Crystal record: TiAg2Al (P4/mmm)

TiAg2Al was derived from TiCu2Al (P4/mmm) by replacing Cu by Ag.

The geometry is from r2SCAN (our DFT code, 500 eV cutoff) under symmetry constraints. Values from the hybrid HSE06 (our DFT code) and PBEsol (our DFT code) follow a separate relaxation.

Computing times, on virtual CPUs of a shared AMD EPYC server
Method | k-points | One run
r2SCAN (our DFT code) | 14×14×6 | 69 s on 1 CPU
PBEsol (our DFT code) | 14×14×6 | 47 s on 1 CPU
v2-sregTM (VASP) | 14×14×6 | not given
r2SCAN+SOC (VASP) | 14×14×6 | not given
LAK (VASP) | 14×14×6 | not given
HSE06 (our DFT code) | 11×11×5 | 2.1 min on 6 CPUs
HSE12 (our DFT code) | 11×11×5 | 2.2 min on 6 CPUs
One run is the wall time to compute the 4-atom cell from scratch, at fixed geometry with those k-points, plus any analysis of its bands, orbitals and charges, which differs between methods.

r2SCAN tends to overstate a metal's moments. HSE06 tends to make a metal's bands too wide and its moments too large, so a GGA is often nearer to measurement. The density of states is a broadened average over interpolated bands, and can be 20% or more from the value at the Fermi level itself. Bulk TiAg2Al was computed with parallel spins. At its relaxed geometry under PBEsol, one antiparallel start ends within 15 meV per magnetic atom, so the true order is left open. That test may not hold for r2SCAN, which finds much larger moments.

The crystal is tetragonal (P4/mmm). Its primitive cell in extended XYZ format, in Å:
4
Lattice="2.9746 0 0 0 2.9746 0 0 0 7.514" pbc="T T T"
Al 0 0 0
Ti 0 0 3.757
Ag 1.487 1.487 1.754
Ag 1.487 1.487 5.76

At 0 K, PBEsol finds no imaginary vibration at the zone centre.

Formation energy (eV/atom): r2SCAN gives −0.032, HSE06 gives −0.038, PBEsol gives −0.063
Spin moment per atom (μB): r2SCAN gives 0.31, HSE06 gives 0.33, PBEsol gives 0.22
Volume per atom (Å³): r2SCAN gives 16.62, HSE06 gives 16.81, PBEsol gives 16.21
Bulk modulus (GPa): r2SCAN gives 115, HSE06 gives 105, PBEsol gives 120
Density of states at E_F (states/eV per atom): r2SCAN gives 0.48, HSE06 gives 0.39, PBEsol gives 0.63
Shear modulus (GPa): r2SCAN gives 48, HSE06 gives 42

It has no band gap in r2SCAN, and the states at the Fermi level are mainly Ti d. It has none in HSE06 or HSE12 either. LDA in the program Quantum ESPRESSO disagrees on the spin moment per atom, giving 0.00 μB.